Crystal record: Cd4SbAs3Br4 (Cm)

Cd4SbAs3Br4 was derived from CdSbI (P21/m) by replacing I by Br, then replacing 75% of the Sb by As in an ordered pattern.

How was it computed?
rVV10: plane-wave DFT (our DFT code), gave the structure
HSE06+D3(BJ): hybrid DFT (our DFT code), relaxed for itself

Computing times, on virtual CPUs of a shared AMD EPYC server
Method | k-points | One run
rVV10 (our DFT code) | 5×5×4 | 2.8 min on 1 CPU
r2SCAN+D3(BJ) (our DFT code) | 5×5×4 | 57 s on 2 CPUs
MS1 (VASP) | 5×5×4 | not given
HSE06+D3(BJ) (our DFT code) | 5×5×4 | 94 s on 8 CPUs
HSE06+D3(BJ) (VASP) | 6×6×4 | not given
One run is the wall time to compute the 12-atom cell from scratch, at fixed geometry with those k-points, plus any analysis of its bands, orbitals and charges, which differs between methods. HSE06+D3(BJ) (VASP) takes its exact exchange from every second k-point along each axis.

An atom moved by 0.9 Å as the cell relaxed, so its bonds may not be those that it was built with. Spin-orbit coupling is left out of the properties listed below, though the crystal holds Sb. The formation energy's elemental references include the Br2 molecule. HSE06+D3(BJ) (our DFT code): In tests on layered crystals, this functional made a layer's own lattice about 1% too small, and put the layers about 3% too close. The geometry comes from the rVV10 functional, which tends to make lattice constants too large, by up to about 3%.

Where are the atoms?
The crystal is monoclinic (Cm). Its primitive cell in extended XYZ format, in Å:
12
Lattice="-4.7059 4.0696 -0.3106 -4.7059 -4.0696 -0.3106 2.9905 0 9.4535" pbc="T T T"
Cd -5.555 -1.017 2.089
Cd -0.602 -1.017 2.332
Cd -5.865 1.007 6.656
Cd -1.159 1.028 6.967
Sb -2.773 -1.017 0.599
As -7.433 -1.017 0.235
As 0.984 1.121 8.497
As -3.722 0.914 8.186
Br -1.984 -1.017 5.384
Br -2.171 3.052 5.441
Br -4.125 -3.009 3.303
Br -4.125 0.975 3.303

What is known of its stability?
At 0 K, rVV10 finds no imaginary vibration at the zone centre.

What does the calculation predict?
Property | Method and value
Band gap (eV) | rVV10 gives 0.13, HSE06+D3(BJ) gives 0.94
Formation energy (eV/atom) | rVV10 gives −0.535, HSE06+D3(BJ) gives −0.548
Volume per atom (Å³) | rVV10 gives 29.54, HSE06+D3(BJ) gives 28.89
Bulk modulus (GPa) | rVV10 gives 18